Sr2NbVO7 (Cmc21)

The starting structure is that of Sr2Nb2O7 (Cmc21), with the Nb on one of its sites replaced by V.

Method
VASP relaxed the atoms and the lattice in PBE+U, with PBE PAW potentials (O, V_pv, Sr_sv, Nb_pv), a 520 eV cutoff, Gaussian smearing of 0.05 eV, U = 3.25 eV on V d and 6×4×6 k-points along the computed cell's own vectors. r2SCAN was run once at that geometry, with no U, from the same starting spins. The spins are collinear and spin–orbit coupling is left out, so no moment has an orbital part. An atom's moment is the part within a sphere round it, so the atoms' moments needn't add up to the cell's.

Computing times, on virtual CPUs of a shared Intel Xeon server
Method | k-points | Work | Runs | Total CPU time
PBE+U (VASP) | 6×4×6 | 1 cell of 22 atoms, relaxed | 3 | 4.1 h
r2SCAN (VASP) | 6×4×6 | 1 cell of 22 atoms, fixed geometry | 1 | 2.7 h
A total includes any relaxation, mostly from another method's geometry, and further runs for band edges, spin states, other properties or references, whose cells and meshes can differ.

A machine-learned potential finds that the relaxed structure, once disturbed, distorts and gains about 18 meV per atom or more. The PBE+U formation energy is against the pure elements, each relaxed by the same method but with no U on V. It includes the fitted corrections of Wang et al. (2021) that the Materials Project uses: −0.687 eV for each O and −1.700 eV for each V. In a test on known compounds, such values lay typically 0.05 eV per atom from measured enthalpies, and over 0.18 in one case of ten. It doesn't show whether the crystal is stable against other compounds.

Structure
The crystal is orthorhombic, Cmc21 (No. 36), with a = 3.903 Å, b = 26.185 Å, c = 5.922 Å. These and the sites are of the conventional cell, and the computed one has 22 atoms.

Element | Site | Position | Spin moment in PBE+U (μB) | Spin moment in r2SCAN (μB)
O | 4a | 0, 0.4509, 0.0981 | 0.00 | 0.00
O | 4a | 0, 0.0969, 0.8612 | 0.00 | 0.00
O | 4a | 0, 0.2002, 0.7131 | 0.00 | 0.00
O | 4a | 0, 0.2164, 0.1614 | 0.00 | 0.00
O | 4a | 0, 0.0099, 0.3096 | 0.00 | 0.00
O | 4a | 0, 0.1172, 0.3661 | 0.00 | 0.00
O | 4a | 0, 0.6563, 0.0077 | 0.00 | 0.00
V | 4a | 0, 0.1672, 0.9583 | 0.00 | 0.00
Sr | 4a | 0, 0.6994, 0.4147 | 0.00 | 0.00
Sr | 4a | 0, 0.5557, 0.0482 | 0.00 | 0.00
Nb | 4a | 0, 0.0607, 0.5516 | 0.00 | 0.00

Results
Net spin moment of the 22-atom cell: PBE+U gives 0.00 μB, r2SCAN gives 0.00 μB
Formation energy: PBE+U gives −3.060 eV/atom
Volume: PBE+U gives 13.76 Å³ per atom

In PBE+U the state given has no atom with a moment of 0.1 μB or more, and a gap at the computed k-points. Its spins started with sizes of 3 μB on V and 0.6 μB on Nb. The crystal was first relaxed from a start with parallel spins, and one other pattern of signs was then tried at that geometry. That ended with much the same moments as the first. An order that wasn't tried may lie lower. The relaxation kept the symmetry of the atoms and their starting spins. Any distortions of under 0.02 Å were then averaged out.